Relaxed structures: Ni2Ge

In Ni2Ge, one Ge atom in 12 was replaced by Ga, As or Sb. All runs used one cell of 36 atoms, in which the atoms and the lattice relaxed.

Ni2Ge (P63/mmc), relaxed in BEEF-vdW (VASP):
{"group": "P6_3/mmc", "cell": {"a": 4.045, "c": 5.107}, "sites": [["Ge", "2c", "1/3", "2/3", 0.25], ["Ni", "2a", 0, 0, 0], ["Ni", "2d", "1/3", "2/3", 0.75]]}

Ni2Ge (P63/mmc), relaxed in rVV10 (VASP):
{"group": "P6_3/mmc", "cell": {"a": 4.064, "c": 5.145}, "sites": [["Ge", "2d", "1/3", "2/3", 0.75], ["Ni", "2a", 0, 0, 0], ["Ni", "2c", "1/3", "2/3", 0.25]]}

Ga substituting for Ge in Ni2Ge (P63/mmc), 1 in 12, relaxed in r2SCAN (our DFT code):
{"group": "P-62m", "cell": {"a": 6.897, "c": 10.051}, "sites": [["Ga", "1b", 0, 0, 0.5], ["Ge", "1a", 0, 0, 0], ["Ge", "2c", "1/3", "2/3", 0], ["Ge", "2d", "1/3", "2/3", 0.5], ["Ge", "6i", 0, 0.6677, 0.2523], ["Ni", "2e", 0, 0, 0.2438], ["Ni", "3f", 0, 0.6673, 0], ["Ni", "3g", 0, 0.6623, 0.5], ["Ni", "4h", "1/3", "2/3", 0.2501], ["Ni", "6i", 0, 0.3308, 0.3747], ["Ni", "6i", 0, 0.3358, 0.1248]]}

Ga substituting for Ge in Ni2Ge (P63/mmc), 1 in 12, relaxed in PBEsol (our DFT code):
{"group": "P-62m", "cell": {"a": 6.885, "c": 10.011}, "sites": [["Ga", "1b", 0, 0, 0.5], ["Ge", "1a", 0, 0, 0], ["Ge", "2c", "1/3", "2/3", 0], ["Ge", "2d", "1/3", "2/3", 0.5], ["Ge", "6i", 0, 0.6676, 0.2521], ["Ni", "2e", 0, 0, 0.245], ["Ni", "3f", 0, 0.6672, 0], ["Ni", "3g", 0, 0.6626, 0.5], ["Ni", "4h", "1/3", "2/3", 0.2499], ["Ni", "6i", 0, 0.3314, 0.3747], ["Ni", "6i", 0, 0.3352, 0.1248]]}

Ga substituting for Ge in Ni2Ge (P63/mmc), 1 in 12, relaxed in BEEF-vdW (VASP):
{"group": "P-62m", "cell": {"a": 7.011, "c": 10.201}, "sites": [["Ga", "1b", 0, 0, 0.5], ["Ge", "1a", 0, 0, 0], ["Ge", "2c", "1/3", "2/3", 0], ["Ge", "2d", "1/3", "2/3", 0.5], ["Ge", "6i", 0, 0.6676, 0.2522], ["Ni", "2e", 0, 0, 0.2439], ["Ni", "3f", 0, 0.6673, 0], ["Ni", "3g", 0, 0.6624, 0.5], ["Ni", "4h", "1/3", "2/3", 0.25], ["Ni", "6i", 0, 0.331, 0.3746], ["Ni", "6i", 0, 0.3357, 0.1248]]}

As substituting for Ge in Ni2Ge (P63/mmc), 1 in 12, relaxed in r2SCAN (our DFT code):
{"group": "P-62m", "cell": {"a": 6.892, "c": 10.104}, "sites": [["As", "1b", 0, 0, 0.5], ["Ge", "1a", 0, 0, 0], ["Ge", "2c", "1/3", "2/3", 0], ["Ge", "2d", "1/3", "2/3", 0.5], ["Ge", "6i", 0, 0.6665, 0.2478], ["Ni", "2e", 0, 0, 0.2638], ["Ni", "3f", 0, 0.6646, 0], ["Ni", "3g", 0, 0.6737, 0.5], ["Ni", "4h", "1/3", "2/3", 0.2456], ["Ni", "6i", 0, 0.3262, 0.1253], ["Ni", "6i", 0, 0.3456, 0.3747]]}

As substituting for Ge in Ni2Ge (P63/mmc), 1 in 12, relaxed in PBEsol (our DFT code):
{"group": "P-62m", "cell": {"a": 6.881, "c": 10.048}, "sites": [["As", "1b", 0, 0, 0.5], ["Ge", "1a", 0, 0, 0], ["Ge", "2c", "1/3", "2/3", 0], ["Ge", "2d", "1/3", "2/3", 0.5], ["Ge", "6i", 0, 0.6664, 0.248], ["Ni", "2e", 0, 0, 0.2609], ["Ni", "3f", 0, 0.6651, 0], ["Ni", "3g", 0, 0.6728, 0.5], ["Ni", "4h", "1/3", "2/3", 0.247], ["Ni", "6i", 0, 0.3278, 0.1252], ["Ni", "6i", 0, 0.3429, 0.3748]]}

As substituting for Ge in Ni2Ge (P63/mmc), 1 in 12, relaxed in BEEF-vdW (VASP):
{"group": "P-62m", "cell": {"a": 7.007, "c": 10.242}, "sites": [["As", "1b", 0, 0, 0.5], ["Ge", "1a", 0, 0, 0], ["Ge", "2c", "1/3", "2/3", 0], ["Ge", "2d", "1/3", "2/3", 0.5], ["Ge", "6i", 0, 0.6664, 0.248], ["Ni", "2e", 0, 0, 0.2614], ["Ni", "3f", 0, 0.6648, 0], ["Ni", "3g", 0, 0.6728, 0.5], ["Ni", "4h", "1/3", "2/3", 0.2463], ["Ni", "6i", 0, 0.3272, 0.1252], ["Ni", "6i", 0, 0.344, 0.3747]]}

Sb substituting for Ge in Ni2Ge (P63/mmc), 1 in 12, relaxed in r2SCAN (our DFT code):
{"group": "P-62m", "cell": {"a": 6.933, "c": 10.116}, "sites": [["Ge", "1a", 0, 0, 0], ["Ge", "2c", "1/3", "2/3", 0], ["Ge", "2d", "1/3", "2/3", 0.5], ["Ge", "6i", 0, 0.6662, 0.2483], ["Ni", "2e", 0, 0, 0.2393], ["Ni", "3f", 0, 0.6673, 0], ["Ni", "3g", 0, 0.6524, 0.5], ["Ni", "4h", "1/3", "2/3", 0.2513], ["Ni", "6i", 0, 0.3329, 0.3728], ["Ni", "6i", 0, 0.337, 0.1241], ["Sb", "1b", 0, 0, 0.5]]}

Sb substituting for Ge in Ni2Ge (P63/mmc), 1 in 12, relaxed in PBEsol (our DFT code):
{"group": "P-62m", "cell": {"a": 6.92, "c": 10.07}, "sites": [["Ge", "1a", 0, 0, 0], ["Ge", "2c", "1/3", "2/3", 0], ["Ge", "2d", "1/3", "2/3", 0.5], ["Ge", "6i", 0, 0.6663, 0.2484], ["Ni", "2e", 0, 0, 0.2399], ["Ni", "3f", 0, 0.6672, 0], ["Ni", "3g", 0, 0.6527, 0.5], ["Ni", "4h", "1/3", "2/3", 0.2511], ["Ni", "6i", 0, 0.3332, 0.3728], ["Ni", "6i", 0, 0.3366, 0.1242], ["Sb", "1b", 0, 0, 0.5]]}

Sb substituting for Ge in Ni2Ge (P63/mmc), 1 in 12, relaxed in BEEF-vdW (VASP):
{"group": "P-62m", "cell": {"a": 7.047, "c": 10.259}, "sites": [["Ge", "1a", 0, 0, 0], ["Ge", "2c", "1/3", "2/3", 0], ["Ge", "2d", "1/3", "2/3", 0.5], ["Ge", "6i", 0, 0.6663, 0.2484], ["Ni", "2e", 0, 0, 0.2395], ["Ni", "3f", 0, 0.6673, 0], ["Ni", "3g", 0, 0.6529, 0.5], ["Ni", "4h", "1/3", "2/3", 0.2512], ["Ni", "6i", 0, 0.333, 0.3729], ["Ni", "6i", 0, 0.3368, 0.1242], ["Sb", "1b", 0, 0, 0.5]]}

Sb substituting for Ge in Ni2Ge (P63/mmc), 1 in 12, relaxed in rVV10 (VASP):
{"group": "P-62m", "cell": {"a": 7.082, "c": 10.335}, "sites": [["Ge", "1a", 0, 0, 0], ["Ge", "2c", "1/3", "2/3", 0], ["Ge", "2d", "1/3", "2/3", 0.5], ["Ge", "6i", 0, 0.6662, 0.2483], ["Ni", "2e", 0, 0, 0.2397], ["Ni", "3f", 0, 0.6671, 0], ["Ni", "3g", 0, 0.6523, 0.5], ["Ni", "4h", "1/3", "2/3", 0.2511], ["Ni", "6i", 0, 0.3331, 0.3727], ["Ni", "6i", 0, 0.3366, 0.1241], ["Sb", "1b", 0, 0, 0.5]]}
